Relaxed structures: TiV2W3N6

A uniaxial stress strained TiV2W3N6 along [001]. Positive strain is tensile. Indices refer to the conventional cell of the ordered crystal (Imm2). The atoms and the rest of the lattice relaxed, so that the only stress is the imposed one.

TiV2W3N6 (Imm2), -3% uniaxial strain along [001], relaxed in r2SCAN (VASP):
{"group": "Imm2", "cell": {"a": 5.543, "b": 8.56, "c": 4.749}, "sites": [["N", "4c", 0.2493, 0, 0.6637], ["N", "8e", 0.2478, 0.167, 0.1675], ["Ti", "2b", 0, 0.5, 0.5005], ["V", "4d", 0, 0.1651, 0.4982], ["W", "2a", 0, 0, 0.0013], ["W", "4d", 0, 0.3319, 0.0021]]}

TiV2W3N6 (Imm2), -3% uniaxial strain along [001], relaxed in PBE (VASP):
{"group": "Imm2", "cell": {"a": 5.563, "b": 8.593, "c": 4.766}, "sites": [["N", "4c", 0.2494, 0, 0.6638], ["N", "8e", 0.2478, 0.167, 0.1675], ["Ti", "2b", 0, 0.5, 0.5005], ["V", "4d", 0, 0.1651, 0.4983], ["W", "2a", 0, 0, 0.0012], ["W", "4d", 0, 0.332, 0.002]]}

TiV2W3N6 (Imm2), -1.5% uniaxial strain along [001], relaxed in r2SCAN (VASP):
{"group": "Imm2", "cell": {"a": 5.528, "b": 8.528, "c": 4.823}, "sites": [["N", "4c", 0.2493, 0, 0.3357], ["N", "8e", 0.2479, 0.167, 0.8321], ["Ti", "2b", 0, 0.5, 0.5002], ["V", "4d", 0, 0.1651, 0.5022], ["W", "2a", 0, 0, 0.9988], ["W", "4d", 0, 0.332, 0.9983]]}

TiV2W3N6 (Imm2), -1.5% uniaxial strain along [001], relaxed in PBE (VASP):
{"group": "Imm2", "cell": {"a": 5.547, "b": 8.561, "c": 4.84}, "sites": [["N", "4c", 0.2494, 0, 0.6643], ["N", "8e", 0.2479, 0.167, 0.1679], ["Ti", "2b", 0, 0.5, 0.4999], ["V", "4d", 0, 0.1651, 0.4979], ["W", "2a", 0, 0, 0.001], ["W", "4d", 0, 0.3321, 0.0016]]}

TiV2W3N6 (Imm2), +1.5% uniaxial strain along [001], relaxed in r2SCAN (VASP):
{"group": "Imm2", "cell": {"a": 5.501, "b": 8.471, "c": 4.97}, "sites": [["N", "4c", 0.2494, 0, 0.3347], ["N", "8e", 0.2481, 0.1672, 0.8318], ["Ti", "2b", 0, 0.5, 0.5013], ["V", "4d", 0, 0.1651, 0.5029], ["W", "2a", 0, 0, 0.9987], ["W", "4d", 0, 0.3321, 0.9987]]}

TiV2W3N6 (Imm2), +1.5% uniaxial strain along [001], relaxed in PBE (VASP):
{"group": "Imm2", "cell": {"a": 5.52, "b": 8.503, "c": 4.987}, "sites": [["N", "4c", 0.2494, 0, 0.6652], ["N", "8e", 0.2482, 0.1672, 0.1682], ["Ti", "2b", 0, 0.5, 0.4988], ["V", "4d", 0, 0.1652, 0.4973], ["W", "2a", 0, 0, 0.001], ["W", "4d", 0, 0.3322, 0.0011]]}

TiV2W3N6 (Imm2), +3% uniaxial strain along [001], relaxed in r2SCAN (VASP):
{"group": "Imm2", "cell": {"a": 5.489, "b": 8.445, "c": 5.043}, "sites": [["N", "4c", 0.2496, 0, 0.6657], ["N", "8e", 0.2482, 0.1673, 0.1682], ["Ti", "2b", 0, 0.5, 0.4983], ["V", "4d", 0, 0.165, 0.4967], ["W", "2a", 0, 0, 0.0016], ["W", "4d", 0, 0.3322, 0.0012]]}

TiV2W3N6 (Imm2), +3% uniaxial strain along [001], relaxed in PBE (VASP):
{"group": "Imm2", "cell": {"a": 5.508, "b": 8.477, "c": 5.061}, "sites": [["N", "4c", 0.2495, 0, 0.6656], ["N", "8e", 0.2482, 0.1673, 0.1682], ["Ti", "2b", 0, 0.5, 0.4985], ["V", "4d", 0, 0.1651, 0.4972], ["W", "2a", 0, 0, 0.0012], ["W", "4d", 0, 0.3323, 0.001]]}

TiV2W3N6 (Imm2), +3% uniaxial strain along [001], other dimensions held, relaxed in r2SCAN (VASP):
{"group": "Imm2", "cell": {"a": 5.514, "b": 8.498, "c": 5.043}, "sites": [["N", "4c", 0.2499, 0, 0.6656], ["N", "8e", 0.2477, 0.1672, 0.1681], ["Ti", "2b", 0, 0.5, 0.4985], ["V", "4d", 0, 0.165, 0.4966], ["W", "2a", 0, 0, 0.0017], ["W", "4d", 0, 0.3321, 0.0015]]}

TiV2W3N6 (Imm2), +3% uniaxial strain along [001], other dimensions held, relaxed in PBE (VASP):
{"group": "Imm2", "cell": {"a": 5.533, "b": 8.531, "c": 5.061}, "sites": [["N", "4c", 0.2498, 0, 0.6655], ["N", "8e", 0.2478, 0.1672, 0.1682], ["Ti", "2b", 0, 0.5, 0.4986], ["V", "4d", 0, 0.1651, 0.497], ["W", "2a", 0, 0, 0.0013], ["W", "4d", 0, 0.3322, 0.0012]]}
